Relaxed structures: Al3InN4

One point defect at a time was put into Al3InN4: N vacancy; Al vacancy; O interstitial. The perfect cell has 32 atoms. Its lattice was held, and the atoms relaxed.

A neutral Al vacancy in Al3InN4 (P-43m), 32-atom cell, spin-polarized, relaxed in PBE (VASP):
{"group": "I-42m", "cell": {"a": 9.116, "c": 9.116}, "sites": [["Al", "2b", 0, 0, 0.5], ["Al", "4c", 0, 0.5, 0], ["Al", "16j", 0.0032, 0.254, 0.2586], ["In", "8i", 0.2413, 0.2413, 0.003], ["N", "8i", 0.1189, 0.1189, 0.3707], ["N", "8i", 0.131, 0.131, 0.835], ["N", "16j", 0.111, 0.3833, 0.133]]}

A neutral O interstitial in Al3InN4 (P-43m), 32-atom cell, relaxed in PBE (VASP):
33
Lattice="4.5579 4.5579 -4.5579 -4.5579 -4.5579 -4.5579 -4.5579 4.5579 4.5579" pbc="T T T"
N -1.009 1.063 -7.884
Al -2.235 0.024 -6.82
N 0.663 1.365 -5.346
Al -4.527 0.035 -4.576
In -2.198 2.256 -4.614
Al -4.514 4.561 -4.553
In 2.338 2.366 -4.467
Al -0.075 -0.069 -4.44
N -3.488 -0.986 -3.363
N -3.451 3.459 -3.369
N -0.907 5.613 -3.441
N -5.585 1.058 -3.341
N -1.055 1.064 -3.269
N 1.073 3.563 -3.282
Al -2.039 4.411 -2.508
Al -4.558 -2.197 -2.299
Al -2.261 0.005 -2.274
Al -4.505 2.274 -2.284
Al 0.049 2.277 -2.271
Al 0.031 6.817 -2.283
O -2.985 5.798 -1.997
N -5.618 -0.967 -1.26
N -3.447 1.064 -1.246
N -5.566 3.496 -1.229
N -1.005 3.508 -1.232
N 1.086 5.619 -1.234
Al -4.476 0.003 -0.063
In -6.819 2.278 0.021
In -2.248 2.289 0.001
N -3.481 3.498 1.247
Al -2.275 4.593 2.27
N -5.58 3.503 3.324
N -3.485 5.622 3.337
